Relaxed structures: HfNF

In HfNF, every F atom was replaced by Cl or Br. Each began in the structure of HfNF, and the atoms and the lattice relaxed within its symmetry.

HfNF (R-3m), relaxed in PBEsol (our DFT code):
{"group": "R-3m", "cell": {"a": 3.608, "c": 18.224}, "sites": [["F", "6c", 0, 0, 0.3667], ["Hf", "6c", 0, 0, 0.2359], ["N", "6c", 0, 0, 0.1194]]}

HfNF (R-3m), relaxed in r2SCAN (our DFT code):
{"group": "R-3m", "cell": {"a": 3.623, "c": 18.231}, "sites": [["F", "6c", 0, 0, 0.3662], ["Hf", "6c", 0, 0, 0.2362], ["N", "6c", 0, 0, 0.1192]]}

HfNF (R-3m), relaxed in BLYP (Quantum ESPRESSO):
{"group": "R-3m", "cell": {"a": 3.68, "c": 18.696}, "sites": [["F", "6c", 0, 0, 0.3669], ["Hf", "6c", 0, 0, 0.2356], ["N", "6c", 0, 0, 0.12]]}

HfNF (R-3m), relaxed in r2SCAN+rVV10+SOC (our DFT code):
{"group": "R-3m", "cell": {"a": 3.614, "c": 18.129}, "sites": [["F", "6c", 0, 0, 0.3658], ["Hf", "6c", 0, 0, 0.2365], ["N", "6c", 0, 0, 0.1189]]}

HfNF (R-3m), relaxed in optB88-vdW (CP2K):
{"group": "R-3m", "cell": {"a": 3.62, "c": 18.304}, "sites": [["F", "6c", 0, 0, 0.3669], ["Hf", "6c", 0, 0, 0.2359], ["N", "6c", 0, 0, 0.1197]]}

HfNCl (R-3m), relaxed in HSE06 (our DFT code):
{"group": "R-3m", "cell": {"a": 3.579, "c": 30.632}, "sites": [["Cl", "6c", 0, 0, 0.3987], ["Hf", "6c", 0, 0, 0.209], ["N", "6c", 0, 0, 0.1388]]}

HfNCl (R-3m), relaxed in PBEsol (our DFT code):
{"group": "R-3m", "cell": {"a": 3.558, "c": 29.301}, "sites": [["Cl", "6c", 0, 0, 0.3947], ["Hf", "6c", 0, 0, 0.2109], ["N", "6c", 0, 0, 0.1375]]}

HfNCl (R-3m), relaxed in r2SCAN (our DFT code):
{"group": "R-3m", "cell": {"a": 3.576, "c": 28.676}, "sites": [["Cl", "6c", 0, 0, 0.3916], ["Hf", "6c", 0, 0, 0.212], ["N", "6c", 0, 0, 0.1368]]}

HfNCl (R-3m), relaxed in r2SCAN+rVV10+SOC (our DFT code) (doubtful: it relaxed to a cell whose proportions differ from the given one's by over 8%):
{"group": "R-3m", "cell": {"a": 3.563, "c": 27.73}, "sites": [["Cl", "6c", 0, 0, 0.388], ["Hf", "6c", 0, 0, 0.2136], ["N", "6c", 0, 0, 0.1358]]}
